Relaxed structures: In3AlP2Sb2

One point defect at a time was put into In3AlP2Sb2: Al interstitial; Sb interstitial. The perfect cell has 32 atoms. Its lattice was held, and the atoms relaxed.

A neutral Al interstitial in In3AlP2Sb2 (Fmm2), 32-atom cell, relaxed in r2SCAN:
33
Lattice="0 -8.6874 0 -8.6143 4.3437 6.1313 -8.6143 -4.3437 -6.1313" pbc="T T T"
Sb -8.603 -10.691 -4.694
Sb -8.603 -6.684 -4.694
In -8.609 -4.344 -3.181
In -4.346 -8.687 -3.051
In -12.923 -8.687 -3.042
Al -8.659 -8.687 -2.954
Al -12.78 -4.344 -3.011
Al -4.7 -4.344 -2.678
P -10.765 -4.344 -1.814
P -6.623 -8.687 -1.67
P -10.688 -8.687 -1.633
P -2.603 -4.344 -1.598
P -6.691 -4.344 -1.467
P -14.385 -4.344 -1.326
In -2.198 -6.529 -0.263
In -10.754 -6.428 -0.308
In -10.754 -2.259 -0.308
In -2.198 -2.159 -0.263
In -14.945 -6.598 -0.165
In -14.945 -2.09 -0.165
In -6.612 -6.6 -0.14
In -6.612 -2.087 -0.14
Sb -4.351 -6.627 1.499
Sb -4.351 -2.061 1.499
Sb -12.833 -6.75 1.644
Sb -12.833 -1.937 1.644
Sb -8.743 -6.547 1.692
Sb -8.743 -2.141 1.692
Al -10.54 0 2.224
Al -8.673 -4.344 3.201
In -8.126 0 3.817
P -6.568 -4.344 4.447
P -10.713 -4.344 4.465

A neutral Al interstitial in In3AlP2Sb2 (Fmm2), 32-atom cell, relaxed in PBEsol:
33
Lattice="0 -8.6421 0 -8.5744 4.321 6.1035 -8.5744 -4.321 -6.1035" pbc="T T T"
Sb -8.56 -10.619 -4.658
Sb -8.56 -6.665 -4.658
In -8.536 -4.321 -3.18
In -12.844 -8.642 -2.997
In -4.327 -8.642 -3.005
Al -12.746 -4.321 -3.02
Al -8.626 -8.642 -2.896
Al -4.635 -4.321 -2.611
P -10.715 -4.321 -1.847
P -2.436 -4.321 -1.664
P -10.645 -8.642 -1.564
P -6.587 -8.642 -1.636
P -6.657 -4.321 -1.431
P -14.355 -4.321 -1.322
In -2.171 -6.484 -0.271
In -10.715 -6.353 -0.305
In -10.715 -2.289 -0.305
In -2.171 -2.158 -0.271
In -14.884 -6.567 -0.165
In -14.884 -2.075 -0.165
In -6.593 -6.564 -0.12
In -6.593 -2.078 -0.12
Sb -4.323 -6.57 1.485
Sb -4.323 -2.072 1.485
Sb -12.781 -6.709 1.649
Sb -12.781 -1.933 1.649
Sb -8.713 -6.522 1.706
Sb -8.713 -2.12 1.706
Al -10.603 0 2.016
Al -8.631 -4.321 3.204
In -8.125 0 3.729
P -6.528 -4.321 4.431
P -10.665 -4.321 4.459

A neutral Sb interstitial in In3AlP2Sb2 (Fmm2), 32-atom cell, relaxed in r2SCAN:
33
Lattice="0 -8.6874 0 -8.6143 4.3437 6.1313 -8.6143 -4.3437 -6.1313" pbc="T T T"
Sb -8.673 -10.7 -4.664
Sb -8.673 -6.674 -4.664
In -8.787 -4.344 -3.157
In -12.916 -8.687 -3.066
In -4.355 -8.687 -3.071
Al -8.638 -8.687 -2.949
Al -4.67 -4.344 -2.883
Al -12.791 -4.344 -2.822
P -10.674 -8.687 -1.672
P -6.581 -8.687 -1.694
P -6.669 -4.344 -1.748
P -10.798 -4.344 -1.604
P -14.59 -4.344 -1.338
P -3.118 -4.344 -1.104
In -6.463 -6.477 -0.329
In -6.463 -2.211 -0.329
In -15.057 -6.597 -0.155
In -2.273 -6.611 -0.17
In -10.742 -6.545 -0.21
In -15.057 -2.091 -0.155
In -10.742 -2.142 -0.21
In -2.273 -2.077 -0.17
Sb -8.53 -6.384 1.514
Sb -8.53 -2.304 1.514
Sb -12.899 -6.681 1.577
Sb -4.411 -6.704 1.598
Sb -12.899 -2.007 1.577
Sb -4.411 -1.983 1.598
Sb -10.317 0 2.967
In -7.606 0 2.962
Al -8.608 -4.344 3.22
P -10.706 -4.344 4.43
P -6.552 -4.344 4.465

A neutral Sb interstitial in In3AlP2Sb2 (Fmm2), 32-atom cell, relaxed in PBEsol:
33
Lattice="0 -8.6421 0 -8.5744 4.321 6.1035 -8.5744 -4.321 -6.1035" pbc="T T T"
Sb -8.629 -10.639 -4.657
Sb -8.629 -6.645 -4.657
In -8.773 -4.321 -3.169
In -4.334 -8.642 -3.07
Al -8.592 -8.642 -2.936
Al -12.746 -4.321 -2.807
Al -4.694 -4.321 -2.843
P -10.631 -8.642 -1.678
P -6.539 -8.642 -1.692
P -6.693 -4.321 -1.724
P -10.75 -4.321 -1.599
P -14.502 -4.321 -1.276
P -3.139 -4.321 -1.075
In -6.44 -6.449 -0.328
In -6.44 -2.193 -0.328
In -2.255 -6.576 -0.193
In -10.679 -6.513 -0.225
In -10.679 -2.129 -0.225
In -2.255 -2.066 -0.193
In -14.965 -6.584 -0.141
In -14.965 -2.058 -0.141
Sb -8.496 -6.374 1.524
Sb -8.496 -2.268 1.524
Sb -12.806 -6.665 1.582
Sb -4.389 -6.675 1.575
Sb -12.806 -1.977 1.582
Sb -4.389 -1.967 1.575
Sb -10.286 0 2.943
In -4.277 -4.321 3.028
In -7.56 0 3.003
Al -8.568 -4.321 3.205
P -10.663 -4.321 4.395
P -6.504 -4.321 4.431
